Relaxed structures: MnB4

In MnB4, the spins of the Mn atoms were started parallel, alternating in sign from one plane of Mn to the next, or absent. The atoms, the lattice and the sizes of the moments relaxed in each state.

MnB4 (Immm), spins ferromagnetic, unstable to distortion according to a learned potential, relaxed in PBEsol (Quantum ESPRESSO):
{"group": "Immm", "cell": {"a": 2.932, "b": 4.589, "c": 5.347}, "sites": [["B", "8l", 0, 0.2035, 0.3406], ["Mn", "2a", 0, 0, 0]]}

MnB4 (Immm), spins ferromagnetic, unstable to distortion according to a learned potential, relaxed in r2SCAN (GPAW):
{"group": "Immm", "cell": {"a": 2.949, "b": 4.619, "c": 5.346}, "sites": [["B", "8l", 0, 0.203, 0.3407], ["Mn", "2a", 0, 0, 0]]}

MnB4 (Immm), spins alternating (001) planes, relaxed in PBEsol (Quantum ESPRESSO):
{"group": "Immm", "cell": {"a": 2.933, "b": 4.588, "c": 5.348}, "sites": [["B", "8l", 0, 0.2034, 0.3407], ["Mn", "2a", 0, 0, 0]]}

MnB4 (Immm), spins alternating (110) planes, relaxed in PBEsol (Quantum ESPRESSO):
{"group": "Immm", "cell": {"a": 2.918, "b": 4.604, "c": 5.344}, "sites": [["B", "8l", 0, 0.2029, 0.3404], ["Mn", "2a", 0, 0, 0]]}

MnB4 (Immm), no spin, relaxed in PBEsol (Quantum ESPRESSO):
{"group": "Immm", "cell": {"a": 2.919, "b": 4.603, "c": 5.344}, "sites": [["B", "8l", 0, 0.2029, 0.3404], ["Mn", "2a", 0, 0, 0]]}

MnB4 (Immm), no spin, relaxed in r2SCAN (GPAW):
{"group": "Immm", "cell": {"a": 2.934, "b": 4.633, "c": 5.337}, "sites": [["B", "8l", 0, 0.2024, 0.3403], ["Mn", "2a", 0, 0, 0]]}
